Relaxed structures: LaAuN

Films of LaAuN with (100) faces were cut to different thicknesses. Each has the bulk's composition, and bare surfaces. Indices refer to the conventional cell of the ordered crystal (P4/nmm). The in-plane lattice was held at the bulk's, and all atoms relaxed.

The (100) surface of LaAuN (P4/nmm), 3.6 Å film, relaxed in r2SCAN (VASP):
6
Lattice="3.6718 0 0 0 8.1639 0 0 0 14.8214" pbc="T T F"
La 0 6.995 6.482
N 0 1.037 6.952
Au 0 3.215 7.002
Au 1.836 4.949 7.82
N 1.836 7.127 7.869
La 1.836 1.169 8.339

The (100) surface of LaAuN (P4/nmm), 3.6 Å film, relaxed in PBEsol (Quantum ESPRESSO):
6
Lattice="3.6427 0 0 0 8.0179 0 0 0 14.8214" pbc="T T F"
La 0 6.854 6.475
N 0 1.02 6.947
Au 0 3.158 6.988
Au 1.821 4.86 7.833
N 1.821 6.998 7.874
La 1.821 1.164 8.346

The (100) surface of LaAuN (P4/nmm), 5.5 Å film, relaxed in r2SCAN (VASP):
9
Lattice="3.6718 0 0 0 8.1639 0 0 0 16.6427" pbc="T T F"
N 0 0.958 6.643
La 0 7.024 6.593
Au 0 3.313 6.651
La 1.836 1.445 8.321
Au 1.836 4.728 8.321
N 1.836 7.068 8.321
N 0 0.958 9.999
Au 0 3.313 9.991
La 0 7.024 10.05

The (100) surface of LaAuN (P4/nmm), 5.5 Å film, relaxed in PBEsol (Quantum ESPRESSO):
9
Lattice="3.6427 0 0 0 8.0179 0 0 0 16.6427" pbc="T T F"
N 0 0.962 6.642
La 0 6.87 6.603
Au 0 3.245 6.677
La 1.821 1.424 8.321
Au 1.821 4.664 8.321
N 1.821 6.948 8.321
N 0 0.962 10.001
Au 0 3.245 9.966
La 0 6.87 10.039

The (100) surface of LaAuN (P4/nmm), 7.3 Å film, relaxed in r2SCAN (VASP):
12
Lattice="3.6718 0 0 0 8.1639 0 0 0 18.4641" pbc="T T F"
La 0 6.953 6.586
N 0 0.984 6.726
Au 0 3.308 6.705
N 1.836 7.052 8.091
La 1.836 1.371 8.22
Au 1.836 4.714 8.314
Au 0 3.45 10.15
La 0 6.793 10.244
N 0 1.112 10.373
N 1.836 7.18 11.738
Au 1.836 4.856 11.759
La 1.836 1.211 11.878

The (100) surface of LaAuN (P4/nmm), 7.3 Å film, relaxed in PBEsol (Quantum ESPRESSO):
12
Lattice="3.6427 0 0 0 8.0179 0 0 0 18.4641" pbc="T T F"
La 0 6.815 6.589
N 0 0.984 6.733
Au 0 3.252 6.743
N 1.821 6.93 8.095
La 1.821 1.354 8.243
Au 1.821 4.654 8.341
Au 0 3.364 10.123
La 0 6.664 10.221
N 0 1.088 10.369
Au 1.821 4.766 11.721
N 1.821 7.034 11.732
La 1.821 1.202 11.875

The (100) surface of LaAuN (P4/nmm), 9.1 Å film, relaxed in r2SCAN (VASP):
15
Lattice="3.6718 0 0 0 8.1639 0 0 0 20.2854" pbc="T T F"
La 0 7.01 6.576
N 0 0.995 6.687
Au 0 3.272 6.677
N 1.836 7.044 8.16
La 1.836 1.405 8.298
Au 1.836 4.735 8.266
N 0 0.981 10.143
Au 0 3.567 10.143
La 0 6.851 10.143
La 1.836 1.405 11.987
Au 1.836 4.735 12.02
N 1.836 7.044 12.125
N 0 0.995 13.598
Au 0 3.272 13.608
La 0 7.01 13.709

The (100) surface of LaAuN (P4/nmm), 9.1 Å film, relaxed in PBEsol (Quantum ESPRESSO):
15
Lattice="3.6427 0 0 0 8.0179 0 0 0 20.2854" pbc="T T F"
La 0 6.857 6.598
N 0 0.992 6.7
Au 0 3.242 6.741
N 1.821 6.922 8.17
La 1.821 1.386 8.305
Au 1.821 4.666 8.363
N 0 0.996 10.143
Au 0 3.407 10.143
La 0 6.713 10.143
Au 1.821 4.666 11.922
La 1.821 1.386 11.98
N 1.821 6.922 12.116
Au 0 3.242 13.544
N 0 0.992 13.586
La 0 6.857 13.687
